Relaxed structures: CdGeP2

In CdGeP2, one Ge atom in 8 was replaced by Mg, Ag or Pt. All runs used one cell of 32 atoms, in which the atoms and the lattice relaxed.

Mg substituting for Ge in CdGeP2 (I-42d), 1 in 8, relaxed in r2SCAN:
{"group": "I-4", "cell": {"a": 8.101, "c": 22.186}, "sites": [["Cd", "4e", 0, 0, 0.2427], ["Cd", "4f", 0, 0.5, 0.5018], ["Cd", "8g", 0.2457, 0.7511, 0.6261], ["Ge", "2b", 0, 0, 0.5], ["Ge", "2c", 0, 0.5, 0.25], ["Ge", "2d", 0, 0.5, 0.75], ["Ge", "8g", 0.24, 0.2485, 0.6266], ["Mg", "2a", 0, 0, 0], ["P", "8g", 0.0132, 0.2582, 0.6921], ["P", "8g", 0.0164, 0.7663, 0.4377], ["P", "8g", 0.0182, 0.7563, 0.9312], ["P", "8g", 0.0187, 0.2713, 0.1855]]}

Mg substituting for Ge in CdGeP2 (I-42d), 1 in 8, relaxed in PBEsol:
{"group": "I-4", "cell": {"a": 8.037, "c": 22.177}, "sites": [["Cd", "4e", 0, 0, 0.2424], ["Cd", "4f", 0, 0.5, 0.5017], ["Cd", "8g", 0.245, 0.752, 0.6263], ["Ge", "2b", 0, 0, 0.5], ["Ge", "2c", 0, 0.5, 0.25], ["Ge", "2d", 0, 0.5, 0.75], ["Ge", "8g", 0.24, 0.2487, 0.6264], ["Mg", "2a", 0, 0, 0], ["P", "8g", 0.0119, 0.256, 0.6922], ["P", "8g", 0.0148, 0.7643, 0.4378], ["P", "8g", 0.0156, 0.7548, 0.9313], ["P", "8g", 0.0167, 0.2698, 0.1852]]}

Ag substituting for Ge in CdGeP2 (I-42d), 1 in 8, relaxed in r2SCAN:
{"group": "I-4", "cell": {"a": 8.117, "c": 21.969}, "sites": [["Ag", "2a", 0, 0, 0], ["Cd", "4e", 0, 0, 0.2449], ["Cd", "4f", 0, 0.5, 0.5027], ["Cd", "8g", 0.2476, 0.7522, 0.6257], ["Ge", "2b", 0, 0, 0.5], ["Ge", "2c", 0, 0.5, 0.25], ["Ge", "2d", 0, 0.5, 0.75], ["Ge", "8g", 0.2433, 0.2503, 0.6259], ["P", "8g", 0.0137, 0.261, 0.6906], ["P", "8g", 0.0166, 0.7614, 0.9333], ["P", "8g", 0.017, 0.7655, 0.438], ["P", "8g", 0.0184, 0.2699, 0.1861]]}

Ag substituting for Ge in CdGeP2 (I-42d), 1 in 8, relaxed in PBEsol:
{"group": "I-4", "cell": {"a": 8.053, "c": 21.928}, "sites": [["Ag", "2a", 0, 0, 0], ["Cd", "4e", 0, 0, 0.245], ["Cd", "4f", 0, 0.5, 0.503], ["Cd", "8g", 0.2466, 0.7528, 0.6258], ["Ge", "2b", 0, 0, 0.5], ["Ge", "2c", 0, 0.5, 0.25], ["Ge", "2d", 0, 0.5, 0.75], ["Ge", "8g", 0.244, 0.2513, 0.6254], ["P", "8g", 0.013, 0.2592, 0.6905], ["P", "8g", 0.0135, 0.7617, 0.9341], ["P", "8g", 0.0155, 0.7633, 0.4382], ["P", "8g", 0.0161, 0.268, 0.1859]]}

Pt substituting for Ge in CdGeP2 (I-42d), 1 in 8, relaxed in r2SCAN:
{"group": "I-4", "cell": {"a": 8.167, "c": 21.494}, "sites": [["Cd", "4e", 0, 0, 0.2487], ["Cd", "4f", 0, 0.5, 0.5014], ["Cd", "8g", 0.2483, 0.2495, 0.8753], ["Ge", "2b", 0, 0, 0.5], ["Ge", "2c", 0, 0.5, 0.25], ["Ge", "2d", 0, 0.5, 0.75], ["Ge", "8g", 0.2471, 0.2513, 0.6238], ["P", "8g", 0.015, 0.2659, 0.6879], ["P", "8g", 0.0156, 0.7661, 0.4379], ["P", "8g", 0.017, 0.7683, 0.94], ["P", "8g", 0.0187, 0.2671, 0.1866], ["Pt", "2a", 0, 0, 0]]}

Pt substituting for Ge in CdGeP2 (I-42d), 1 in 8, relaxed in PBEsol:
{"group": "I-4", "cell": {"a": 8.09, "c": 21.566}, "sites": [["Cd", "4e", 0, 0, 0.2486], ["Cd", "4f", 0, 0.5, 0.5025], ["Cd", "8g", 0.2495, 0.7504, 0.625], ["Ge", "2b", 0, 0, 0.5], ["Ge", "2c", 0, 0.5, 0.25], ["Ge", "2d", 0, 0.5, 0.75], ["Ge", "8g", 0.2477, 0.7478, 0.8762], ["P", "8g", 0.0131, 0.7693, 0.9392], ["P", "8g", 0.0138, 0.2637, 0.688], ["P", "8g", 0.0147, 0.7634, 0.4383], ["P", "8g", 0.0162, 0.2653, 0.1866], ["Pt", "2a", 0, 0, 0]]}

Pt substituting for Ge in CdGeP2 (I-42d), 1 in 8, relaxed in HSE06:
{"group": "I-4", "cell": {"a": 8.164, "c": 21.528}, "sites": [["Cd", "4e", 0, 0, 0.249], ["Cd", "4f", 0, 0.5, 0.5003], ["Cd", "8g", 0.2478, 0.2493, 0.8752], ["Ge", "2b", 0, 0, 0.5], ["Ge", "2c", 0, 0.5, 0.25], ["Ge", "2d", 0, 0.5, 0.75], ["Ge", "8g", 0.2472, 0.2511, 0.6237], ["P", "8g", 0.0154, 0.7669, 0.4377], ["P", "8g", 0.0155, 0.2665, 0.6878], ["P", "8g", 0.0175, 0.7678, 0.9403], ["P", "8g", 0.019, 0.267, 0.1867], ["Pt", "2a", 0, 0, 0]]}
